Relaxed structures: PbSnSeTe

In PbSnSeTe, every Pb atom was replaced by Cd or Hg. Each began in the structure of PbSnSeTe, and the atoms and the lattice relaxed within its symmetry.

CdSnSeTe (P4/mmm), unstable to distortion according to a learned potential, relaxed in PBEsol (GPAW):
{"group": "P4/mmm", "cell": {"a": 4.181, "c": 6.051}, "sites": [["Cd", "1a", 0, 0, 0], ["Se", "1b", 0, 0, 0.5], ["Sn", "1d", 0.5, 0.5, 0.5], ["Te", "1c", 0.5, 0.5, 0]]}

HgSnSeTe (P4/mmm), unstable to distortion according to a learned potential, relaxed in PBEsol (GPAW):
{"group": "P4/mmm", "cell": {"a": 4.173, "c": 6.137}, "sites": [["Hg", "1a", 0, 0, 0], ["Se", "1b", 0, 0, 0.5], ["Sn", "1d", 0.5, 0.5, 0.5], ["Te", "1c", 0.5, 0.5, 0]]}

CdSnSeTe (P4/mmm), held on the lattice of PbSnSeTe, relaxed in PBEsol (GPAW):
{"group": "P4/mmm", "cell": {"a": 4.397, "c": 6.187}, "sites": [["Cd", "1a", 0, 0, 0], ["Se", "1b", 0, 0, 0.5], ["Sn", "1d", 0.5, 0.5, 0.5], ["Te", "1c", 0.5, 0.5, 0]]}
